Relaxed structures: Nb2SC

In Nb2SC, one C atom in 8 was replaced by B, N or P. All runs used one cell of 32 atoms, in which the atoms and the lattice relaxed.

Nb2SC (P63/mmc), relaxed in PBEsol (VASP):
{"group": "P6_3/mmc", "cell": {"a": 3.261, "c": 11.587}, "sites": [["C", "2a", 0, 0, 0], ["Nb", "4f", "1/3", "2/3", 0.5964], ["S", "2c", "1/3", "2/3", 0.25]]}

B substituting for C in Nb2SC (P63/mmc), 1 in 8, relaxed in PBEsol (VASP):
{"group": "P-3m1", "cell": {"a": 6.542, "c": 11.571}, "sites": [["B", "1a", 0, 0, 0], ["C", "1b", 0, 0, 0.5], ["C", "3e", 0, 0.5, 0], ["C", "3f", 0, 0.5, 0.5], ["Nb", "2d", "1/3", "2/3", 0.5965], ["Nb", "2d", "1/3", "2/3", 0.9035], ["Nb", "6i", 0.1666, 0.3332, 0.4039], ["Nb", "6i", 0.1704, 0.3408, 0.0982], ["S", "2d", "1/3", "2/3", 0.2528], ["S", "6i", 0.1669, 0.3339, 0.7502]]}

N substituting for C in Nb2SC (P63/mmc), 1 in 8, relaxed in PBEsol (VASP):
{"group": "P-3m1", "cell": {"a": 6.519, "c": 11.578}, "sites": [["C", "1b", 0, 0, 0.5], ["C", "3e", 0, 0.5, 0], ["C", "3f", 0, 0.5, 0.5], ["N", "1a", 0, 0, 0], ["Nb", "2d", "1/3", "2/3", 0.5964], ["Nb", "2d", "1/3", "2/3", 0.9036], ["Nb", "6i", 0.1659, 0.3318, 0.0953], ["Nb", "6i", 0.1667, 0.3334, 0.4034], ["S", "2d", "1/3", "2/3", 0.2474], ["S", "6i", 0.1664, 0.3328, 0.7499]]}

P substituting for C in Nb2SC (P63/mmc), 1 in 8, relaxed in PBEsol (VASP):
{"group": "P-3m1", "cell": {"a": 6.602, "c": 11.622}, "sites": [["C", "1b", 0, 0, 0.5], ["C", "3e", 0, 0.5, 0], ["C", "3f", 0, 0.5, 0.5], ["Nb", "2d", "1/3", "2/3", 0.5956], ["Nb", "2d", "1/3", "2/3", 0.8996], ["Nb", "6i", 0.166, 0.332, 0.4057], ["Nb", "6i", 0.1859, 0.3717, 0.1031], ["P", "1a", 0, 0, 0], ["S", "2d", "1/3", "2/3", 0.2611], ["S", "6i", 0.1674, 0.3348, 0.7488]]}
